Relaxed structures: CoPtCu5

Biaxial strain was applied to CoPtCu5 in the (0001) plane. Positive strain is tensile. The atoms and the rest of the lattice relaxed, so that the only stress is the imposed one.

CoPtCu5 (R3m), spin-polarized, relaxed in HSEsol:
{"group": "R3m", "cell": {"a": 2.59, "c": 43.968}, "sites": [["Co", "3a", 0, 0, 0.7149], ["Cu", "3a", 0, 0, 0.001], ["Cu", "3a", 0, 0, 0.1418], ["Cu", "3a", 0, 0, 0.288], ["Cu", "3a", 0, 0, 0.4286], ["Cu", "3a", 0, 0, 0.8545], ["Pt", "3a", 0, 0, 0.5712]]}

CoPtCu5 (R3m), spin-polarized, relaxed in HSE06:
{"group": "R3m", "cell": {"a": 2.621, "c": 44.65}, "sites": [["Co", "3a", 0, 0, 0.2852], ["Cu", "3a", 0, 0, 0.1453], ["Cu", "3a", 0, 0, 0.5713], ["Cu", "3a", 0, 0, 0.7122], ["Cu", "3a", 0, 0, 0.858], ["Cu", "3a", 0, 0, 0.9992], ["Pt", "3a", 0, 0, 0.4288]]}

CoPtCu5 (R3m), -2.4% biaxial strain in the (0001) plane, spin-polarized, relaxed in r2SCAN:
{"group": "R3m", "cell": {"a": 2.529, "c": 44.71}, "sites": [["Co", "3a", 0, 0, 0.7149], ["Cu", "3a", 0, 0, 0.0016], ["Cu", "3a", 0, 0, 0.1412], ["Cu", "3a", 0, 0, 0.2889], ["Cu", "3a", 0, 0, 0.4282], ["Cu", "3a", 0, 0, 0.8538], ["Pt", "3a", 0, 0, 0.5713]]}

CoPtCu5 (R3m), -2.4% biaxial strain in the (0001) plane, spin-polarized, relaxed in PBEsol:
{"group": "R3m", "cell": {"a": 2.519, "c": 44.228}, "sites": [["Co", "3a", 0, 0, 0.7149], ["Cu", "3a", 0, 0, 0.0022], ["Cu", "3a", 0, 0, 0.1409], ["Cu", "3a", 0, 0, 0.2892], ["Cu", "3a", 0, 0, 0.4276], ["Cu", "3a", 0, 0, 0.8538], ["Pt", "3a", 0, 0, 0.5715]]}

CoPtCu5 (R3m), -1.2% biaxial strain in the (0001) plane, spin-polarized, relaxed in r2SCAN:
{"group": "R3m", "cell": {"a": 2.56, "c": 44.364}, "sites": [["Co", "3a", 0, 0, 0.2851], ["Cu", "3a", 0, 0, 0.1462], ["Cu", "3a", 0, 0, 0.5718], ["Cu", "3a", 0, 0, 0.7111], ["Cu", "3a", 0, 0, 0.8587], ["Cu", "3a", 0, 0, 0.9984], ["Pt", "3a", 0, 0, 0.4287]]}

CoPtCu5 (R3m), -1.2% biaxial strain in the (0001) plane, spin-polarized, relaxed in PBEsol:
{"group": "R3m", "cell": {"a": 2.55, "c": 43.868}, "sites": [["Co", "3a", 0, 0, 0.2852], ["Cu", "3a", 0, 0, 0.1462], ["Cu", "3a", 0, 0, 0.5724], ["Cu", "3a", 0, 0, 0.7108], ["Cu", "3a", 0, 0, 0.8591], ["Cu", "3a", 0, 0, 0.9978], ["Pt", "3a", 0, 0, 0.4285]]}

CoPtCu5 (R3m), +1.2% biaxial strain in the (0001) plane, spin-polarized, relaxed in r2SCAN:
{"group": "R3m", "cell": {"a": 2.622, "c": 43.631}, "sites": [["Co", "3a", 0, 0, 0.2851], ["Cu", "3a", 0, 0, 0.1461], ["Cu", "3a", 0, 0, 0.5717], ["Cu", "3a", 0, 0, 0.7112], ["Cu", "3a", 0, 0, 0.8586], ["Cu", "3a", 0, 0, 0.9985], ["Pt", "3a", 0, 0, 0.4287]]}

CoPtCu5 (R3m), +1.2% biaxial strain in the (0001) plane, spin-polarized, relaxed in PBEsol:
{"group": "R3m", "cell": {"a": 2.612, "c": 43.122}, "sites": [["Co", "3a", 0, 0, 0.2852], ["Cu", "3a", 0, 0, 0.1462], ["Cu", "3a", 0, 0, 0.5724], ["Cu", "3a", 0, 0, 0.7108], ["Cu", "3a", 0, 0, 0.8591], ["Cu", "3a", 0, 0, 0.9979], ["Pt", "3a", 0, 0, 0.4285]]}

CoPtCu5 (R3m), +2.4% biaxial strain in the (0001) plane, spin-polarized, relaxed in r2SCAN:
{"group": "R3m", "cell": {"a": 2.653, "c": 43.223}, "sites": [["Co", "3a", 0, 0, 0.2851], ["Cu", "3a", 0, 0, 0.1461], ["Cu", "3a", 0, 0, 0.5717], ["Cu", "3a", 0, 0, 0.7113], ["Cu", "3a", 0, 0, 0.8586], ["Cu", "3a", 0, 0, 0.9986], ["Pt", "3a", 0, 0, 0.4287]]}

CoPtCu5 (R3m), +2.4% biaxial strain in the (0001) plane, spin-polarized, relaxed in PBEsol:
{"group": "R3m", "cell": {"a": 2.643, "c": 42.722}, "sites": [["Co", "3a", 0, 0, 0.7148], ["Cu", "3a", 0, 0, 0.0021], ["Cu", "3a", 0, 0, 0.141], ["Cu", "3a", 0, 0, 0.2892], ["Cu", "3a", 0, 0, 0.4276], ["Cu", "3a", 0, 0, 0.8539], ["Pt", "3a", 0, 0, 0.5715]]}

CoPtCu5 (R3m), +2.4% biaxial strain in the (0001) plane, spin-polarized, relaxed in HSEsol:
{"group": "R3m", "cell": {"a": 2.652, "c": 43.229}, "sites": [["Co", "3a", 0, 0, 0.7149], ["Cu", "3a", 0, 0, 0.001], ["Cu", "3a", 0, 0, 0.1419], ["Cu", "3a", 0, 0, 0.288], ["Cu", "3a", 0, 0, 0.4287], ["Cu", "3a", 0, 0, 0.8544], ["Pt", "3a", 0, 0, 0.5712]]}

CoPtCu5 (R3m), +2.4% biaxial strain in the (0001) plane, other dimensions held, spin-polarized, relaxed in r2SCAN:
{"group": "R3m", "cell": {"a": 2.653, "c": 44.008}, "sites": [["Co", "3a", 0, 0, 0.2852], ["Cu", "3a", 0, 0, 0.1459], ["Cu", "3a", 0, 0, 0.5717], ["Cu", "3a", 0, 0, 0.7114], ["Cu", "3a", 0, 0, 0.8584], ["Cu", "3a", 0, 0, 0.9986], ["Pt", "3a", 0, 0, 0.4287]]}

CoPtCu5 (R3m), +2.4% biaxial strain in the (0001) plane, other dimensions held, spin-polarized, relaxed in PBEsol:
{"group": "R3m", "cell": {"a": 2.643, "c": 43.501}, "sites": [["Co", "3a", 0, 0, 0.7148], ["Cu", "3a", 0, 0, 0.0021], ["Cu", "3a", 0, 0, 0.141], ["Cu", "3a", 0, 0, 0.289], ["Cu", "3a", 0, 0, 0.4276], ["Cu", "3a", 0, 0, 0.854], ["Pt", "3a", 0, 0, 0.5715]]}
